Trigonal Sr3CaPtO6 from first principles

This crystal was modelled from Sr3MgPtO6 (R-3c) by replacing Mg by Ca.

Method
Structure relaxed by PBE in the program VASP. Also run on that structure: the hybrid HSE06@PBE (GPAW) and MS2 (GPAW). Relaxed separately: the machine-learned potential MACE-MPA-0.

Computing times, on virtual CPUs of a shared server
Method | k-points | One run
PBE (VASP) | 3×3×3 | not given
MS2 (GPAW) | 3×3×3 | 29 min on 8 CPUs
HSE06@PBE (GPAW) | 2×2×2 | 3.9 min on 6 CPUs
MACE-MPA-0 | n/a | under 1 s on 1 CPU
One run is the wall time to compute the 22-atom cell from scratch, at fixed geometry with those k-points, plus any analysis of its bands, orbitals and charges, which differs between methods.

Spin-orbit coupling is left out of the properties listed below, though the crystal holds Pt.

Structure
data_Sr3CaPtO6
_symmetry_space_group_name_H-M 'R-3c'
_symmetry_Int_Tables_number 167
_cell_length_a 9.831
_cell_length_b 9.831
_cell_length_c 11.612
_cell_angle_alpha 90
_cell_angle_beta 90
_cell_angle_gamma 120
loop_
_atom_site_label
_atom_site_fract_x
_atom_site_fract_y
_atom_site_fract_z
O1 0.1805 0.1557 0.1062
Ca1 0 0 0.25
Sr1 0 0.6353 0.25
Pt1 0 0 0

Sr has 8 O at 2.56 to 2.80 Å.

Stability
At 0 K, PBE finds no imaginary vibration at the zone centre.

Properties
Property | Method and value
Band gap (eV) | PBE gives 2.30, HSE06@PBE gives 3.99, MS2 gives 2.71
Formation energy (eV/atom) | PBE gives −2.334, MACE-MPA-0 gives −2.461
Volume per atom (Å³) | PBE gives 14.73, MACE-MPA-0 gives 14.74
Mean static permittivity | PBE gives 14.3
Bulk modulus (GPa) | PBE gives 101, MACE-MPA-0 gives 99
Harmonic-mean hole mass (m_e) | PBE gives 1.70, MS2 gives 1.78
Long-wavelength refractive index | PBE gives 2.13
Shear modulus (GPa) | PBE gives 55, MACE-MPA-0 gives 51
Debye temperature from elasticity (K) | PBE gives 406, MACE-MPA-0 gives 392

In PBE the gap is direct; the valence edge is mainly O p and Pt d; the conduction edge is mainly Pt d and O p.